Computed properties of ZrNbN2 (P-6)

ZrNbN2 was modelled from ZrWN2 (P-6; itself made from TaN by substitution) by replacing W by Nb.

Structure relaxed by PBEsol in the program VASP. Relaxed separately: the machine-learned potential SevenNet-l3i5.

Computing times, on virtual CPUs of a shared server
Method | k-points | One run
PBEsol (VASP) | 7×7×5 | 3.4 min on 2 CPUs
SevenNet-l3i5 | n/a | under 1 s on 1 CPU
One run is the wall time to compute the 12-atom cell from scratch, at fixed geometry with those k-points, plus any analysis of its bands, orbitals and charges, which differs between methods.

The density of states is a broadened average over interpolated bands, and can be 20% or more from the value at the Fermi level itself. The orbitals' densities at the program's own Fermi level add up to more than the PBEsol density of states. Two such values in three are over 10% too low, and some by half.

The crystal is hexagonal (P-6). Its primitive cell in fractional coordinates:
a, b, c = 5.285, 5.285, 5.918 Å; α, β, γ = 90°, 90°, 120°
N 0.4073 0.0049 0.7555
N 0.5976 0.5927 0.7555
N 0.9951 0.4024 0.7555
N 0.4073 0.0049 0.2445
N 0.5976 0.5927 0.2445
N 0.9951 0.4024 0.2445
Zr 0 0 0.7526
Zr 0 0 0.2474
Zr 0.3333 0.6667 0.5
Nb 0.3333 0.6667 0
Nb 0.6667 0.3333 0
Nb 0.6667 0.3333 0.5

Formation energy (eV/atom): PBEsol gives −1.474, SevenNet-l3i5 gives −1.255
Volume per atom (Å³): PBEsol gives 11.93, SevenNet-l3i5 gives 12.44
Bulk modulus (GPa): SevenNet-l3i5 gives 258
Density of states within 0.4 eV of E_F (states/eV per atom): PBEsol gives 0.44

It has no band gap in PBEsol, and the states at the Fermi level are mainly Nb d and Zr d.

A sample of this composition has been made, with a cell that fits Fm-3m (Duwez et al., 1950).

At 0 K, SevenNet-l3i5 finds no imaginary vibration in a supercell of 48 atoms.